Crystal record: SnGeTe3 (Ima2)

The starting structure is a calculated one from the Alexandria database (agm005852945).

Method
Structure relaxed by PBEsol in our DFT code. Also run on that structure: the hybrid HSE06 (our DFT code). Relaxed separately: the machine-learned potential MACE-MPA-0.

Computing times, on virtual CPUs of a shared AMD EPYC server
Method | k-points | One run
PBEsol (our DFT code) | 7×7×7 | 2.9 min on 1 CPU
r2SCAN (VASP) | 7×7×7 | not given
MS-PBEl (VASP) | 7×7×7 | not given
HSE06 (our DFT code) | 7×7×7 | 1.8 min on 16 CPUs
HSE12 (our DFT code) | 7×7×7 | 1.9 min on 16 CPUs
MACE-MPA-0 | n/a | under 1 s on 1 CPU
One run is the wall time to compute the 10-atom cell from scratch, at fixed geometry with those k-points, plus any analysis of its bands, orbitals and charges, which differs between methods.

HSE06 tends to make a metal's bands too wide and its moments too large, so a GGA is often nearer to measurement. The density of states is a broadened average over interpolated bands, and can be 20% or more from the value at the Fermi level itself.

Structure
The crystal is orthorhombic (Ima2). Its primitive cell in JSON:
{"lattice_angstrom": [[4.178, 0.0, 0.0], [-2.089, -6.2442, -5.9337], [-2.089, 6.2442, -5.9337]], "species": ["Ge", "Ge", "Sn", "Sn", "Te", "Te", "Te", "Te", "Te", "Te"], "fractional": [[0.0111, 0.5118, 0.0105], [0.5111, 0.0105, 0.5118], [0.7479, 0.9012, 0.0945], [0.2479, 0.0945, 0.9012], [0.4855, 0.6424, 0.8287], [0.9855, 0.8287, 0.6424], [0.0059, 0.159, 0.3528], [0.5059, 0.3528, 0.159], [0.7465, 0.2552, 0.7377], [0.2465, 0.7377, 0.2552]]}

Properties
Property | Method and value
Formation energy (eV/atom) | PBEsol gives −0.094, MACE-MPA-0 gives −0.128
Volume per atom (Å³) | PBEsol gives 30.96, MACE-MPA-0 gives 34.73
Bulk modulus (GPa) | PBEsol gives 30
Density of states at E_F (states/eV per atom) | PBEsol gives 0.40, HSE06 gives 0.32

It has no band gap in PBEsol, and the states at the Fermi level are mainly Te p. It has none in HSE06 or HSE12 either.

Stability
At 0 K, PBEsol finds no imaginary vibration at the zone centre, though MACE-MPA-0 finds it unstable, with imaginary vibration at the zone centre (down to 26i cm⁻¹).